Relaxed structures: KTaO3

Films of KTaO3 were cut with (11-20) or (10-11) faces. Each has the bulk's composition, and bare surfaces. Indices refer to the conventional cell of the ordered crystal (R-3). The in-plane lattice was held at the bulk's, and all atoms relaxed.

KTaO3 (R-3), relaxed in r2SCAN+SOC:
{"group": "R-3", "cell": {"a": 5.438, "c": 17.805}, "sites": [["K", "6c", 0, 0, 0.1389], ["O", "18f", 0.0067, 0.5825, 0.9353], ["Ta", "6c", 0, 0, 0.3423]]}

The (11-20) surface of KTaO3 (R-3), 10.9 Å film, relaxed in r2SCAN+SOC:
40
Lattice="8.6407 -0.0182 0 -1.7809 6.474 0 0 0 23.4934" pbc="T T F"
O 4.691 4.814 6.448
O 1.791 2.038 6.473
K 4.693 2.093 7.066
K 1.903 4.648 7.208
O 7.727 0.923 7.481
O -0.95 5.589 7.696
Ta 1.021 1.103 7.789
Ta 5.686 5.446 7.79
O 2.735 0.816 8.869
O 5.746 3.828 8.914
O 4.486 5.958 9.241
O 0.701 2.219 9.315
O 2.714 3.904 9.727
K 0.025 4.699 10.185
K 6.87 1.804 10.254
Ta 2.426 1.977 10.404
Ta 4.468 4.361 10.402
O 4.244 2.398 10.932
O 6.252 4.335 11.511
O 2.126 0.459 11.591
O 1.304 2.769 11.902
O 4.037 5.348 11.983
O 7.827 0.811 12.562
Ta 1.004 1.251 13.089
Ta 5.822 5.322 13.091
K 5.201 1.406 13.24
K 1.624 5.003 13.308
O -1.065 5.798 13.766
O 2.729 1.009 14.178
O 5.804 3.726 14.252
O 0.695 2.412 14.625
O 4.543 5.856 14.58
Ta 2.409 2.125 15.705
Ta 4.604 4.238 15.703
O 2.599 4.113 15.797
O 4.344 2.286 16.012
K -0.254 5.054 16.286
K 7.378 1.117 16.427
O 1.638 1.19 17.02
O 5.599 4.87 17.045

The (10-11) surface of KTaO3 (R-3), 13.6 Å film, relaxed in HSE06:
30
Lattice="6.7654 0.0345 0 -2.2083 4.966 0 0 0 26.1094" pbc="T T F"
O -0.562 2.524 6.346
K 1.857 1.077 6.663
O 4.656 0.603 7.941
Ta 5.384 2.481 7.921
O 3.444 2.954 8.342
O -1.268 4.294 8.516
O -0.237 1.64 9.211
Ta 3.601 4.683 9.201
K 2.354 1.105 10.05
O 2.207 4.447 10.515
O 4.585 4.548 11.024
K -0.032 3.031 11.449
Ta 3.191 4.393 12.337
O 2.593 2.42 12.376
O 5.527 1.247 12.977
O 1.333 4.778 13.132
O 4.267 3.605 13.733
Ta 3.669 1.631 13.773
K 0.126 2.959 14.661
O 2.274 1.476 15.085
O 4.653 1.578 15.595
K 4.506 4.92 16.06
Ta 3.258 1.342 16.908
O 0.331 4.35 16.898
O 1.363 1.696 17.593
O 3.416 3.071 17.767
O 4.412 0.455 18.169
Ta 1.475 3.543 18.188
K -1.762 4.913 19.447
O 0.656 3.466 19.764

The (10-11) surface of KTaO3 (R-3), 13.6 Å film, relaxed in PBEsol:
30
Lattice="6.6827 0 0 -2.2066 4.9622 0 0 0 26.1094" pbc="T T F"
O -0.555 2.514 6.346
K 1.817 1.13 6.719
Ta 5.31 2.458 7.932
O 4.556 0.587 7.96
O 3.358 2.93 8.333
O -1.256 4.307 8.519
O -0.212 1.649 9.211
Ta 3.524 4.657 9.201
K 2.332 1.093 10.071
O 2.137 4.402 10.523
O 4.53 4.537 11.019
K -0.058 3.016 11.449
Ta 3.138 4.368 12.339
O 2.517 2.398 12.385
O 5.477 1.222 12.992
O 1.268 4.749 13.117
O 4.229 3.574 13.725
Ta 3.607 1.604 13.771
K 0.12 2.955 14.661
O 2.216 1.435 15.091
O 4.609 1.569 15.586
K 4.413 4.878 16.038
Ta 3.221 1.315 16.909
O 0.275 4.323 16.898
O 1.319 1.664 17.59
O 3.387 3.041 17.776
O 4.396 0.422 18.149
Ta 1.435 3.514 18.177
K -1.754 4.841 19.39
O 0.618 3.457 19.763

The (10-11) surface of KTaO3 (R-3), 13.6 Å film, relaxed in r2SCAN:
30
Lattice="6.7153 0.009 0 -2.2107 4.9714 0 0 0 26.1094" pbc="T T F"
O -0.552 2.527 6.341
K 1.868 1.099 6.701
O 4.597 0.588 7.943
Ta 5.344 2.467 7.92
O 3.391 2.938 8.331
O -1.26 4.305 8.516
O -0.221 1.645 9.205
Ta 3.549 4.667 9.193
K 2.333 1.095 10.065
O 2.163 4.421 10.515
O 4.552 4.546 11.02
K -0.042 3.027 11.448
Ta 3.163 4.384 12.338
O 2.543 2.407 12.382
O 5.497 1.23 12.985
O 1.289 4.765 13.124
O 4.244 3.588 13.727
Ta 3.624 1.611 13.771
K 0.113 2.959 14.662
O 2.235 1.449 15.09
O 4.623 1.574 15.594
K 4.453 4.9 16.044
Ta 3.237 1.328 16.916
O 0.292 4.341 16.905
O 1.331 1.682 17.593
O 3.395 3.057 17.778
O 4.401 0.436 18.167
Ta 1.442 3.528 18.189
K -1.796 4.887 19.408
O 0.623 3.459 19.769

The (10-11) surface of KTaO3 (R-3), 13.6 Å film, relaxed in r2SCAN+SOC:
30
Lattice="6.7145 0.0098 0 -2.2098 4.9694 0 0 0 26.1094" pbc="T T F"
O -0.55 2.525 6.343
K 1.871 1.092 6.702
O 4.6 0.585 7.945
Ta 5.346 2.464 7.922
O 3.395 2.935 8.332
O -1.256 4.299 8.521
O -0.218 1.642 9.205
Ta 3.553 4.663 9.195
K 2.336 1.094 10.066
O 2.166 4.417 10.516
O 4.553 4.545 11.022
K -0.041 3.024 11.448
Ta 3.162 4.383 12.338
O 2.543 2.407 12.383
O 5.496 1.23 12.987
O 1.29 4.764 13.123
O 4.243 3.587 13.727
Ta 3.624 1.611 13.771
K 0.112 2.96 14.662
O 2.234 1.448 15.088
O 4.621 1.577 15.594
K 4.45 4.9 16.043
Ta 3.233 1.331 16.914
O 0.289 4.343 16.904
O 1.328 1.685 17.589
O 3.392 3.059 17.777
O 4.397 0.439 18.165
Ta 1.44 3.53 18.187
K -1.799 4.892 19.407
O 0.622 3.459 19.767
